Relaxed structures: Sc3AlN4

Films of Sc3AlN4 with (11-20) faces were cut to different thicknesses. Each has the bulk's composition, and bare surfaces. Indices refer to the conventional cell of the ordered crystal (R-3m). On the cubic axes of the simpler crystal in which Al and Sc aren't told apart, (11-20) is of the type {110}. The in-plane lattice was held at the bulk's, and all atoms relaxed.

The (11-20) surface of Sc3AlN4 (R-3m), 4.7 Å film, relaxed in PBEsol (Quantum ESPRESSO):
24
Lattice="10.2112 -0.0007 0 -0.9386 5.2804 0 0 0 16.1001" pbc="T T F"
N 8.776 0.624 6.525
Sc 2.414 1.262 6.521
Sc -0.469 2.64 6.55
Sc 6.858 4.018 6.521
N 0.496 4.656 6.525
N 5.821 1.771 6.585
N 3.451 3.508 6.585
Al 5.106 0 6.758
Sc 0 0 8.05
N 3.703 0.738 8.05
Sc 7.347 1.316 8.05
N 0.973 1.99 8.05
Al 4.636 2.64 8.05
N 8.299 3.289 8.05
Sc 1.925 3.964 8.05
N 5.57 4.541 8.05
Al 5.106 0 9.343
N 5.821 1.771 9.515
N 3.451 3.508 9.515
N 8.776 0.624 9.575
Sc 2.414 1.262 9.579
Sc -0.469 2.64 9.55
Sc 6.858 4.018 9.579
N 0.496 4.656 9.575

The (11-20) surface of Sc3AlN4 (R-3m), 6.2 Å film, relaxed in PBEsol (Quantum ESPRESSO):
32
Lattice="10.2112 -0.0007 0 -0.9386 5.2804 0 0 0 17.6501" pbc="T T F"
Sc 2.405 1.312 6.544
Sc -0.469 2.64 6.541
Sc 6.867 3.967 6.544
N 8.774 0.606 6.563
N 5.879 1.777 6.606
N 3.394 3.503 6.606
N 0.499 4.674 6.563
Al 5.106 0 6.936
Al 4.636 2.64 7.764
Sc 0 0 7.913
Sc 7.373 1.289 7.945
N 0.951 2.004 7.875
N 8.322 3.276 7.875
Sc 1.9 3.991 7.945
N 3.722 0.781 8.005
N 5.55 4.498 8.005
N 6.019 1.858 9.646
N 3.253 3.422 9.646
Sc 2.369 1.351 9.705
Sc -0.469 2.64 9.738
Sc 6.903 3.929 9.705
N 8.791 0.636 9.775
N 0.482 4.644 9.775
Al 5.106 0 9.886
Al 4.636 2.64 10.714
N 3.863 0.862 11.044
N 5.41 4.417 11.044
Sc 0 0 11.109
Sc 7.337 1.327 11.106
N 0.968 2.033 11.087
N 8.304 3.246 11.087
Sc 1.936 3.953 11.106

The (11-20) surface of Sc3AlN4 (R-3m), 7.8 Å film, relaxed in PBEsol (Quantum ESPRESSO):
40
Lattice="10.2112 -0.0007 0 -0.9386 5.2804 0 0 0 19.2002" pbc="T T F"
N 8.737 0.598 6.51
Sc 2.483 1.31 6.545
Sc -0.469 2.64 6.506
Sc 6.79 3.97 6.545
N 0.536 4.682 6.51
N 5.817 1.791 6.642
N 3.456 3.489 6.642
Al 5.106 0 6.891
Sc 0 0 7.927
N 0.959 2.001 7.906
N 8.314 3.279 7.906
Sc 7.373 1.306 7.973
Al 4.636 2.64 8.041
Sc 1.899 3.974 7.973
N 3.748 0.713 8.095
N 5.525 4.567 8.095
Al 5.106 0 9.6
N 8.823 0.659 9.6
Sc 2.369 1.327 9.6
N 5.895 1.93 9.6
Sc -0.469 2.64 9.6
N 3.377 3.35 9.6
Sc 6.903 3.953 9.6
N 0.449 4.621 9.6
N 3.748 0.713 11.105
N 5.525 4.567 11.105
Sc 7.373 1.306 11.227
Al 4.636 2.64 11.159
Sc 1.899 3.974 11.227
Sc 0 0 11.273
N 0.959 2.001 11.294
N 8.314 3.279 11.294
Al 5.106 0 12.309
N 5.817 1.791 12.558
N 3.456 3.489 12.558
N 8.737 0.598 12.69
Sc 2.483 1.31 12.656
Sc -0.469 2.64 12.694
Sc 6.79 3.97 12.656
N 0.536 4.682 12.69
